Computed properties of PtAg3 (P2/m)

This crystal was modelled from PtCu3 (P2/m; itself made from Cu by substitution) by replacing Cu by Ag.

How was it computed?
The geometry is from PBE (VASP, 500 eV cutoff) under symmetry constraints. Values from rSCAN (VASP) follow a separate relaxation.

Computing times, on virtual CPUs of a shared server
Method | k-points | One run
PBE (VASP) | 14×9×8 | 3.2 min on 1 CPU
rSCAN (VASP) | 14×9×8 | 2.9 min on 8 CPUs
One run is the wall time to compute the 4-atom cell from scratch, at fixed geometry with those k-points, plus any analysis of its bands, orbitals and charges, which differs between methods.

A machine-learned potential finds that this structure, once disturbed, distorts and gains at least 37 meV per atom. The density of states is a broadened average over interpolated bands, and can be 20% or more from the value at the Fermi level itself. The Fermi velocity is from interpolated bands, which at times puts it 10 to 20% too low.

Where are the atoms?
{"space_group": "P2/m (No. 10)", "abc_angstrom": [2.814, 4.786, 5.127], "angles": [90, 94.39, 90], "sites": [["Ag", "2m", 0.2507, 0, 0.2469], ["Ag", "1f", 0, 0.5, 0.5], ["Pt", "1e", 0.5, 0.5, 0]]}

What does the calculation predict?
Property | Method and value
Formation energy (eV/atom) | PBE gives 0.038
Volume per atom (Å³) | PBE gives 17.21, rSCAN gives 16.74
Density of states at E_F (states/eV per atom) | PBE gives 0.34, rSCAN gives 0.31
Mean Fermi velocity (10⁵ m/s) | PBE gives 8.0, rSCAN gives 8.8

It has no band gap in PBE, and the states at the Fermi level are mainly Pt d and Ag d. The machine-learned potential SevenNet-l3i5 has no result, as it relaxes the parent to another structure. The force field EAM has no result, as it relaxes the parent to another structure.

What is known of its stability?
In PBE it is unstable against its elements.